Crystal record: TiSn2NbTe8 (P3m1)

TiSn2NbTe8 was modelled from TiSn2NbS8 (P3m1; itself made from SnS2 by substitution) by replacing S by Te.

Method
Our DFT code relaxed the cell in r2SCAN+D3(BJ), with our DFT code's soft PAW datasets, plane waves to 500 eV, Gaussian smearing of 0.1 eV. A copy was also relaxed with the hybrid HSE06+D3(BJ) (our DFT code) and rVV10 (our DFT code).

Computing times, on virtual CPUs of a shared AMD EPYC server
Method | k-points | One run
r2SCAN+D3(BJ) (our DFT code) | 8×8×1 | 71 s on 1 CPU
r2SCAN+D3(BJ) (VASP) | 8×8×1 | not given
rVV10 (our DFT code) | 8×8×1 | 48 s on 1 CPU
r2SCAN (our DFT code) | 8×8×1 | 52 s on 1 CPU
HSE06+D3(BJ) (our DFT code) | 8×8×1 | 81 s on 6 CPUs
PBEsol+DMFT (w2dynamics) | 10×10×2 | not given
One run is the wall time to compute the 12-atom cell from scratch, at fixed geometry with those k-points, plus any analysis of its bands, orbitals and charges, which differs between methods. DMFT's k-points and times are for primitive cells, which can have fewer atoms, and one run covers its bands and all the iterations of its loop.

HSE06+D3(BJ) (our DFT code): In tests on layered crystals, this functional made a layer's own lattice about 1% too small, and put the layers about 3% too close. HSE06+D3(BJ) tends to make a metal's bands too wide and its moments too large, so a GGA is often nearer to measurement. The density of states is a broadened average over interpolated bands, and can be 20% or more from the value at the Fermi level itself.

Structure
The crystal is trigonal, P3m1 (No. 156), with a = 3.930 Å, c = 26.831 Å. Its sites are Te 1b (1/3, 2/3, 0.0718), 1c (2/3, 1/3, 0.1934), 1b (1/3, 2/3, 0.3150), 1c (2/3, 1/3, 0.4317), 1b (1/3, 2/3, 0.5596), 1c (2/3, 1/3, 0.6784), 1b (1/3, 2/3, 0.8141), 1c (2/3, 1/3, 0.9361); Ti 1a (0, 0, 0.2540); Nb 1a (0, 0, 0.4954); Sn 1a (0, 0, 0.0041), 1a (0, 0, 0.7462).

Properties
Property | r2SCAN+D3(BJ) | HSE06+D3(BJ) | rVV10
Formation energy (eV/atom) | −0.357 | −0.351 | −0.245
Volume per atom (Å³) | 29.91 | 26.76 | 30.50
Bulk modulus (GPa) | 27 | n/a | 33
Density of states within 0.4 eV of E_F (states/eV per atom) | 0.52 | 0.42 | 0.70
Shear modulus (GPa) | 15 | n/a | 13
Highest phonon at Γ (cm⁻¹) | n/a | n/a | 231

It has no band gap in r2SCAN+D3(BJ), and the states at the Fermi level are mainly Te p and Nb d. It has none in HSE06+D3(BJ) either. Dynamical mean-field theory (PBEsol+DMFT in w2dynamics; U = 3 eV and J = 0.48 eV on Nb d; U = 3.7 eV and J = 0.57 eV on Ti d; a static U of 2 eV on Te p) describes the paramagnet at 600 K. Such results depend on U and J, and some true Mott insulators stay metals. The paramagnet is a Fermi liquid. It has a mass enhancement of 1.1 and no large unscreened d moment.

Stability
At 0 K, rVV10 finds no imaginary vibration at the zone centre.